Relaxed structures: Pd3ZnIn2

Films of Pd3ZnIn2 with (101) faces were cut to different thicknesses. Each has the bulk's composition, and bare surfaces. Indices refer to the conventional cell of the ordered crystal (P4/mmm). On the cubic axes of the simpler crystal in which Zn and In aren't told apart, (101) is of the type {310}. The in-plane lattice was held at the bulk's, and all atoms relaxed.

The (101) surface of Pd3ZnIn2 (P4/mmm), 6.0 Å film, relaxed in r2SCAN:
12
Lattice="10.1498 0 0 0 3.183 0 0 0 18.0907" pbc="T T F"
Pd 5.605 0 6.549
In 1.171 1.591 6.614
Zn 3.944 1.591 7.587
Pd 9.525 0 7.889
In 7.238 1.591 7.969
Pd 2.205 0 8.696
Pd 5.053 0 9.395
In 0.02 1.591 10.121
Pd 7.883 0 10.202
Zn 3.314 1.591 10.504
Pd 1.652 0 11.542
In 6.087 1.591 11.477

The (101) surface of Pd3ZnIn2 (P4/mmm), 6.0 Å film, relaxed in PBEsol:
12
Lattice="10.106 0 0 0 3.161 0 0 0 18.0907" pbc="T T F"
Pd 5.572 0 6.552
In 1.17 1.581 6.653
Zn 3.899 1.581 7.575
Pd 9.478 0 7.902
In 7.202 1.581 7.968
Pd 2.188 0 8.737
Pd 5.039 0 9.354
In 0.024 1.581 10.123
Pd 7.855 0 10.189
Zn 3.327 1.581 10.516
In 6.057 1.581 11.437
Pd 1.654 0 11.538

The (101) surface of Pd3ZnIn2 (P4/mmm), 9.0 Å film, relaxed in r2SCAN:
18
Lattice="10.1498 0 0 0 3.183 0 0 0 21.0816" pbc="T T F"
In 1.164 1.591 6.458
Pd 5.741 0 6.73
Pd 9.385 0 7.616
Zn 3.98 1.591 7.636
In 7.239 1.591 8.306
Pd 2.204 0 8.635
Pd 5.032 0 9.472
In 0.159 1.591 9.653
Pd 8.222 0 10.541
Zn 3.147 1.591 10.541
In 6.134 1.591 11.428
Pd 1.261 0 11.61
Pd 4.09 0 12.446
In 9.205 1.591 12.776
Zn 2.313 1.591 13.446
Pd 7.058 0 13.466
Pd 0.553 0 14.351
In 5.129 1.591 14.623

The (101) surface of Pd3ZnIn2 (P4/mmm), 9.0 Å film, relaxed in PBEsol:
18
Lattice="10.106 0 0 0 3.161 0 0 0 21.0816" pbc="T T F"
In 1.161 1.581 6.482
Pd 5.724 0 6.741
Zn 3.94 1.581 7.602
Pd 9.359 0 7.663
In 7.211 1.581 8.314
Pd 2.185 0 8.656
Pd 4.989 0 9.443
In 0.17 1.581 9.693
Pd 8.186 0 10.541
Zn 3.133 1.581 10.541
In 6.096 1.581 11.389
Pd 1.278 0 11.639
Pd 4.082 0 12.425
In 9.161 1.581 12.768
Pd 7.013 0 13.418
Zn 2.327 1.581 13.479
Pd 0.543 0 14.34
In 5.106 1.581 14.599
